Crystal record: Ag2SnTeO6 (R3)

This crystal was built from Li2SiTeO6 (R3) by replacing Li by Ag, then replacing Si by Sn.

How was it computed?
The geometry is from HSE06 (our DFT code, 420 eV cutoff) under symmetry constraints. Single-point runs followed with the hybrid RS-DDH+SOC (our DFT code). Values from r2SCAN (our DFT code) and the machine-learned potential MACE-MPA-0 follow a separate relaxation.

Computing times, on virtual CPUs of a shared Intel Xeon server
Method | k-points | One run
HSE06 (our DFT code) | 3×3×3 | 2.2 min on 1 CPU
r2SCAN (our DFT code) | 6×6×6 | 4.3 min on 1 CPU
r2SCAN+D3(BJ)-ATM (our DFT code) | 6×6×6 | 2.5 min on 1 CPU
TASK (GPAW) | 6×6×6 | not given
RS-DDH+SOC (our DFT code) | 4×4×4 | 11 min on 4 CPUs
MACE-MPA-0 | n/a | 1.4 s on 1 CPU
One run is the wall time to compute the 10-atom cell from scratch, at fixed geometry with those k-points, plus any analysis of its bands, orbitals and charges, which differs between methods. One run of RS-DDH+SOC (our DFT code) leaves out the run for its permittivity. Semilocal runs correct the energies, forces and stresses of HSE06 (our DFT code) for a coarse k-mesh, and a single run's time leaves them out.

A machine-learned potential finds that this structure, once disturbed, distorts and gains at least 15 meV per atom. RS-DDH is a range-separated dielectric-dependent hybrid on PBE, with a quarter of exact exchange within the Thomas-Fermi range and a share 1/ε∞ beyond it. By the cell's electronic permittivity in r2SCAN, 1/ε∞ is 23.1%. The HSE06 k-mesh is coarse, which can put its gap about 0.05 eV off.

Where are the atoms?
Trigonal, R3 (No. 146, hexagonal axes), with a = 5.368 Å, c = 16.895 Å
Ag 3a (0, 0, 0.9959), 3a (0, 0, 0.2690)
O 9b (0.3947, 0.0248, 0.1973), 9b (0.6193, 0.0123, 0.0668)
Sn 3a (0, 0, 0.4697)
Te 3a (0, 0, 0.7959)

Ag has 6 O at 2.38 to 2.80 Å; Sn has 6 O at 2.06 to 2.08 Å; Te has 6 O at 1.93 to 1.94 Å.

What does the calculation predict?
Property | HSE06 | r2SCAN | RS-DDH+SOC | MACE-MPA-0
Band gap (eV) | 1.89 | 0.58 | 2.41 | n/a
Formation energy (eV/atom) | −0.907 | −1.026 | n/a | −1.065
Volume per atom (Å³) | 14.05 | 13.86 | n/a | 14.46
Harmonic-mean electron mass (m_e) | n/a | 0.254 | n/a | n/a
Highest TO phonon at Γ (cm⁻¹) | 684 | 646 | n/a | 591

What is known of its stability?
At 0 K, HSE06 finds no imaginary vibration at the zone centre, though PBEsol in our DFT code finds it unstable against strain.